Relaxed structures: Ti3Cu4

A uniaxial stress strained Ti3Cu4 along [110]. Positive strain is tensile. The atoms and the rest of the lattice relaxed, so that the only stress is the imposed one.

Ti3Cu4 (I4/mmm), spin-polarized, relaxed in PBEsol (Quantum ESPRESSO):
{"group": "I4/mmm", "cell": {"a": 3.097, "c": 19.586}, "sites": [["Cu", "4e", 0, 0, 0.1345], ["Cu", "4e", 0, 0, 0.4297], ["Ti", "2a", 0, 0, 0], ["Ti", "4e", 0, 0, 0.2928]]}

Ti3Cu4 (I4/mmm), -1.5% uniaxial strain along [110], spin-polarized, relaxed in PBEsol (Quantum ESPRESSO):
{"group": "Fmmm", "cell": {"a": 4.314, "b": 4.377, "c": 19.747}, "sites": [["Cu", "8i", 0, 0, 0.1343], ["Cu", "8i", 0, 0, 0.4296], ["Ti", "4a", 0, 0, 0], ["Ti", "8i", 0, 0, 0.2927]]}

Ti3Cu4 (I4/mmm), -0.75% uniaxial strain along [110], spin-polarized, relaxed in PBEsol (Quantum ESPRESSO):
{"group": "Fmmm", "cell": {"a": 4.347, "b": 4.378, "c": 19.666}, "sites": [["Cu", "8i", 0, 0, 0.1344], ["Cu", "8i", 0, 0, 0.4296], ["Ti", "4a", 0, 0, 0], ["Ti", "8i", 0, 0, 0.2927]]}

Ti3Cu4 (I4/mmm), +0.75% uniaxial strain along [110], spin-polarized, relaxed in PBEsol (Quantum ESPRESSO):
{"group": "Fmmm", "cell": {"a": 4.381, "b": 4.413, "c": 19.511}, "sites": [["Cu", "8i", 0, 0, 0.1346], ["Cu", "8i", 0, 0, 0.4298], ["Ti", "4a", 0, 0, 0], ["Ti", "8i", 0, 0, 0.2928]]}

Ti3Cu4 (I4/mmm), +1.5% uniaxial strain along [110], spin-polarized, relaxed in PBEsol (Quantum ESPRESSO):
{"group": "Fmmm", "cell": {"a": 4.383, "b": 4.446, "c": 19.442}, "sites": [["Cu", "8i", 0, 0, 0.1347], ["Cu", "8i", 0, 0, 0.4299], ["Ti", "4a", 0, 0, 0], ["Ti", "8i", 0, 0, 0.2928]]}

Ti3Cu4 (I4/mmm), +1.5% uniaxial strain along [110], other dimensions held, spin-polarized, relaxed in PBEsol (Quantum ESPRESSO):
{"group": "Fmmm", "cell": {"a": 4.38, "b": 4.446, "c": 19.586}, "sites": [["Cu", "8i", 0, 0, 0.1346], ["Cu", "8i", 0, 0, 0.4298], ["Ti", "4a", 0, 0, 0], ["Ti", "8i", 0, 0, 0.2928]]}
